Relaxed structures: Ti3NiSi4

A uniaxial stress strained Ti3NiSi4 along [010]. Positive strain is tensile. Indices refer to the conventional cell of the ordered crystal (Pm). The atoms and the rest of the lattice relaxed, so that the only stress is the imposed one.

Ti3NiSi4 (Pm), relaxed in LDA (VASP):
{"group": "Pm", "cell": {"a": 4.905, "b": 3.817, "c": 5.914, "beta": 102.74}, "sites": [["Ni", "1a", 0.964, 0, 0.1003], ["Si", "1a", 0.0785, 0, 0.5282], ["Si", "1a", 0.4344, 0, 0.0867], ["Si", "1b", 0.7234, 0.5, 0.0016], ["Si", "1b", 0.7685, 0.5, 0.4485], ["Ti", "1a", 0.6059, 0, 0.6919], ["Ti", "1b", 0.1705, 0.5, 0.8246], ["Ti", "1b", 0.2549, 0.5, 0.3182]]}

Ti3NiSi4 (Pm), +0.5% uniaxial strain along [010], relaxed in LDA (VASP):
{"group": "Pm", "cell": {"a": 4.906, "b": 3.837, "c": 5.886, "beta": 102.95}, "sites": [["Ni", "1a", 0.9648, 0, 0.0989], ["Si", "1a", 0.0771, 0, 0.528], ["Si", "1a", 0.4363, 0, 0.0891], ["Si", "1b", 0.7247, 0.5, 0.0018], ["Si", "1b", 0.7673, 0.5, 0.4485], ["Ti", "1a", 0.6049, 0, 0.6907], ["Ti", "1b", 0.1721, 0.5, 0.8246], ["Ti", "1b", 0.2527, 0.5, 0.3184]]}

Ti3NiSi4 (Pm), +0.5% uniaxial strain along [010], relaxed in r2SCAN (VASP):
{"group": "Pm", "cell": {"a": 4.919, "b": 3.797, "c": 6.14, "beta": 101.2}, "sites": [["Ni", "1a", 0.9598, 0, 0.1033], ["Si", "1a", 0.0841, 0, 0.5263], ["Si", "1a", 0.423, 0, 0.0718], ["Si", "1b", 0.7136, 0.5, 0.0104], ["Si", "1b", 0.7777, 0.5, 0.4496], ["Ti", "1a", 0.6124, 0, 0.6998], ["Ti", "1b", 0.1605, 0.5, 0.8221], ["Ti", "1b", 0.2688, 0.5, 0.3166]]}

Ti3NiSi4 (Pm), +1% uniaxial strain along [010], relaxed in LDA (VASP):
{"group": "Pm", "cell": {"a": 4.908, "b": 3.856, "c": 5.857, "beta": 103.17}, "sites": [["Ni", "1a", 0.9656, 0, 0.0974], ["Si", "1a", 0.0756, 0, 0.5278], ["Si", "1a", 0.4382, 0, 0.0918], ["Si", "1b", 0.726, 0.5, 0.002], ["Si", "1b", 0.7662, 0.5, 0.4484], ["Ti", "1a", 0.6039, 0, 0.6893], ["Ti", "1b", 0.1738, 0.5, 0.8247], ["Ti", "1b", 0.2506, 0.5, 0.3187]]}

Ti3NiSi4 (Pm), +1% uniaxial strain along [010], relaxed in r2SCAN (VASP):
{"group": "Pm", "cell": {"a": 4.921, "b": 3.816, "c": 6.108, "beta": 101.45}, "sites": [["Ni", "1a", 0.9605, 0, 0.1027], ["Si", "1a", 0.0826, 0, 0.5261], ["Si", "1a", 0.4252, 0, 0.0737], ["Si", "1b", 0.7152, 0.5, 0.0104], ["Si", "1b", 0.7762, 0.5, 0.4496], ["Ti", "1a", 0.6114, 0, 0.6986], ["Ti", "1b", 0.1625, 0.5, 0.8224], ["Ti", "1b", 0.2663, 0.5, 0.3165]]}

Ti3NiSi4 (Pm), +1.5% uniaxial strain along [010], relaxed in LDA (VASP):
{"group": "Pm", "cell": {"a": 4.911, "b": 3.875, "c": 5.827, "beta": 103.38}, "sites": [["Ni", "1a", 0.9664, 0, 0.0959], ["Si", "1a", 0.0742, 0, 0.5277], ["Si", "1a", 0.4401, 0, 0.0947], ["Si", "1b", 0.7272, 0.5, 0.0022], ["Si", "1b", 0.7651, 0.5, 0.4481], ["Ti", "1a", 0.6029, 0, 0.6878], ["Ti", "1b", 0.1754, 0.5, 0.8247], ["Ti", "1b", 0.2486, 0.5, 0.319]]}

Ti3NiSi4 (Pm), +1.5% uniaxial strain along [010], relaxed in r2SCAN (VASP):
{"group": "Pm", "cell": {"a": 4.923, "b": 3.835, "c": 6.079, "beta": 101.68}, "sites": [["Ni", "1a", 0.9611, 0, 0.102], ["Si", "1a", 0.0812, 0, 0.5259], ["Si", "1a", 0.4272, 0, 0.0755], ["Si", "1b", 0.7166, 0.5, 0.0105], ["Si", "1b", 0.7749, 0.5, 0.4497], ["Ti", "1a", 0.6106, 0, 0.6975], ["Ti", "1b", 0.1644, 0.5, 0.8225], ["Ti", "1b", 0.264, 0.5, 0.3165]]}

Ti3NiSi4 (Pm), +1.5% uniaxial strain along [010], other dimensions held, relaxed in LDA (VASP):
{"group": "Pm", "cell": {"a": 4.905, "b": 3.875, "c": 5.914, "beta": 102.74}, "sites": [["Ni", "1a", 0.9645, 0, 0.0987], ["Si", "1a", 0.078, 0, 0.527], ["Si", "1a", 0.4344, 0, 0.0867], ["Si", "1b", 0.725, 0.5, 0.0047], ["Si", "1b", 0.7672, 0.5, 0.45], ["Ti", "1a", 0.6065, 0, 0.6926], ["Ti", "1b", 0.1723, 0.5, 0.8234], ["Ti", "1b", 0.2521, 0.5, 0.3169]]}

Ti3NiSi4 (Pm), +1.5% uniaxial strain along [010], other dimensions held, relaxed in r2SCAN (VASP):
{"group": "Pm", "cell": {"a": 4.919, "b": 3.835, "c": 6.169, "beta": 100.91}, "sites": [["Ni", "1a", 0.9591, 0, 0.1026], ["Si", "1a", 0.0847, 0, 0.5255], ["Si", "1a", 0.4215, 0, 0.0699], ["Si", "1b", 0.7138, 0.5, 0.0126], ["Si", "1b", 0.7781, 0.5, 0.4516], ["Ti", "1a", 0.6134, 0, 0.7012], ["Ti", "1b", 0.161, 0.5, 0.8214], ["Ti", "1b", 0.2684, 0.5, 0.3152]]}
